Relaxed structures: Ag3In

In Ag3In, one Ag atom in 24 was replaced by Ni or Bi. All runs used one cell of 32 atoms, in which the atoms and the lattice relaxed.

Ag3In (Pm-3m), relaxed in r2SCAN+rVV10 (our DFT code):
{"group": "Pm-3m", "cell": {"a": 4.157}, "sites": [["Ag", "3c", 0, 0.5, 0.5], ["In", "1a", 0, 0, 0]]}

Ni substituting for Ag in Ag3In (Pm-3m), 1 in 24, relaxed in r2SCAN (our DFT code):
{"group": "P4/mmm", "cell": {"a": 8.278, "c": 8.448}, "sites": [["Ag", "1b", 0, 0, 0.5], ["Ag", "1c", 0.5, 0.5, 0], ["Ag", "1d", 0.5, 0.5, 0.5], ["Ag", "2e", 0, 0.5, 0.5], ["Ag", "2f", 0, 0.5, 0], ["Ag", "8s", 0, 0.2464, 0.2502], ["Ag", "8t", 0.2496, 0.5, 0.2459], ["In", "4j", 0.2381, 0.2381, 0], ["In", "4k", 0.2515, 0.2515, 0.5], ["Ni", "1a", 0, 0, 0]]}

Ni substituting for Ag in Ag3In (Pm-3m), 1 in 24, relaxed in PBEsol (our DFT code):
{"group": "P4/mmm", "cell": {"a": 8.193, "c": 8.346}, "sites": [["Ag", "1b", 0, 0, 0.5], ["Ag", "1c", 0.5, 0.5, 0], ["Ag", "1d", 0.5, 0.5, 0.5], ["Ag", "2e", 0, 0.5, 0.5], ["Ag", "2f", 0, 0.5, 0], ["Ag", "8s", 0, 0.2465, 0.2495], ["Ag", "8t", 0.2497, 0.5, 0.2467], ["In", "4j", 0.2399, 0.2399, 0], ["In", "4k", 0.251, 0.251, 0.5], ["Ni", "1a", 0, 0, 0]]}

Ni substituting for Ag in Ag3In (Pm-3m), 1 in 24, relaxed in vdW-DF2 (VASP):
{"group": "P4/mmm", "cell": {"a": 8.726, "c": 9.002}, "sites": [["Ag", "1b", 0, 0, 0.5], ["Ag", "1c", 0.5, 0.5, 0], ["Ag", "1d", 0.5, 0.5, 0.5], ["Ag", "2e", 0, 0.5, 0.5], ["Ag", "2f", 0, 0.5, 0], ["Ag", "8s", 0, 0.2465, 0.2522], ["Ag", "8t", 0.2503, 0.5, 0.2433], ["In", "4j", 0.2338, 0.2338, 0], ["In", "4k", 0.2525, 0.2525, 0.5], ["Ni", "1a", 0, 0, 0]]}

Ni substituting for Ag in Ag3In (Pm-3m), 1 in 24, relaxed in r2SCAN+rVV10 (our DFT code):
{"group": "P4/mmm", "cell": {"a": 8.223, "c": 8.392}, "sites": [["Ag", "1b", 0, 0, 0.5], ["Ag", "1c", 0.5, 0.5, 0], ["Ag", "1d", 0.5, 0.5, 0.5], ["Ag", "2e", 0, 0.5, 0.5], ["Ag", "2f", 0, 0.5, 0], ["Ag", "8s", 0, 0.2466, 0.25], ["Ag", "8t", 0.2497, 0.5, 0.2463], ["In", "4j", 0.2388, 0.2388, 0], ["In", "4k", 0.2513, 0.2513, 0.5], ["Ni", "1a", 0, 0, 0]]}

Ni substituting for Ag in Ag3In (Pm-3m), 1 in 24, relaxed in HSE06 (our DFT code):
{"group": "P4/mmm", "cell": {"a": 8.334, "c": 8.485}, "sites": [["Ag", "1b", 0, 0, 0.5], ["Ag", "1c", 0.5, 0.5, 0], ["Ag", "1d", 0.5, 0.5, 0.5], ["Ag", "2e", 0, 0.5, 0.5], ["Ag", "2f", 0, 0.5, 0], ["Ag", "8s", 0, 0.2468, 0.2509], ["Ag", "8t", 0.2498, 0.5, 0.2458], ["In", "4j", 0.2364, 0.2364, 0], ["In", "4k", 0.2516, 0.2516, 0.5], ["Ni", "1a", 0, 0, 0]]}

Bi substituting for Ag in Ag3In (Pm-3m), 1 in 24, relaxed in r2SCAN (our DFT code):
{"group": "P4/mmm", "cell": {"a": 8.616, "c": 8.143}, "sites": [["Ag", "1b", 0, 0, 0.5], ["Ag", "1c", 0.5, 0.5, 0], ["Ag", "1d", 0.5, 0.5, 0.5], ["Ag", "2e", 0, 0.5, 0.5], ["Ag", "2f", 0, 0.5, 0], ["Ag", "8s", 0, 0.2612, 0.2551], ["Ag", "8t", 0.2517, 0.5, 0.2543], ["Bi", "1a", 0, 0, 0], ["In", "4j", 0.2604, 0.2604, 0], ["In", "4k", 0.2492, 0.2492, 0.5]]}

Bi substituting for Ag in Ag3In (Pm-3m), 1 in 24, relaxed in PBEsol (our DFT code):
{"group": "P4/mmm", "cell": {"a": 8.519, "c": 8.038}, "sites": [["Ag", "1b", 0, 0, 0.5], ["Ag", "1c", 0.5, 0.5, 0], ["Ag", "1d", 0.5, 0.5, 0.5], ["Ag", "2e", 0, 0.5, 0.5], ["Ag", "2f", 0, 0.5, 0], ["Ag", "8s", 0, 0.2603, 0.2541], ["Ag", "8t", 0.2517, 0.5, 0.2547], ["Bi", "1a", 0, 0, 0], ["In", "4j", 0.2608, 0.2608, 0], ["In", "4k", 0.2486, 0.2486, 0.5]]}

Bi substituting for Ag in Ag3In (Pm-3m), 1 in 24, relaxed in vdW-DF2 (VASP):
{"group": "P4/mmm", "cell": {"a": 9.045, "c": 8.787}, "sites": [["Ag", "1b", 0, 0, 0.5], ["Ag", "1c", 0.5, 0.5, 0], ["Ag", "1d", 0.5, 0.5, 0.5], ["Ag", "2e", 0, 0.5, 0.5], ["Ag", "2f", 0, 0.5, 0], ["Ag", "8s", 0, 0.2641, 0.2554], ["Ag", "8t", 0.2532, 0.5, 0.2561], ["Bi", "1a", 0, 0, 0], ["In", "4j", 0.2604, 0.2604, 0], ["In", "4k", 0.248, 0.248, 0.5]]}

Bi substituting for Ag in Ag3In (Pm-3m), 1 in 24, relaxed in r2SCAN+rVV10 (our DFT code):
{"group": "P4/mmm", "cell": {"a": 8.554, "c": 8.087}, "sites": [["Ag", "1b", 0, 0, 0.5], ["Ag", "1c", 0.5, 0.5, 0], ["Ag", "1d", 0.5, 0.5, 0.5], ["Ag", "2e", 0, 0.5, 0.5], ["Ag", "2f", 0, 0.5, 0], ["Ag", "8s", 0, 0.2604, 0.2547], ["Ag", "8t", 0.2516, 0.5, 0.2543], ["Bi", "1a", 0, 0, 0], ["In", "4j", 0.2604, 0.2604, 0], ["In", "4k", 0.2491, 0.2491, 0.5]]}

Bi substituting for Ag in Ag3In (Pm-3m), 1 in 24, relaxed in HSE06 (our DFT code):
{"group": "P4/mmm", "cell": {"a": 8.674, "c": 8.176}, "sites": [["Ag", "1b", 0, 0, 0.5], ["Ag", "1c", 0.5, 0.5, 0], ["Ag", "1d", 0.5, 0.5, 0.5], ["Ag", "2e", 0, 0.5, 0.5], ["Ag", "2f", 0, 0.5, 0], ["Ag", "8s", 0, 0.26, 0.2545], ["Ag", "8t", 0.2512, 0.5, 0.254], ["Bi", "1a", 0, 0, 0], ["In", "4j", 0.26, 0.26, 0], ["In", "4k", 0.2497, 0.2497, 0.5]]}
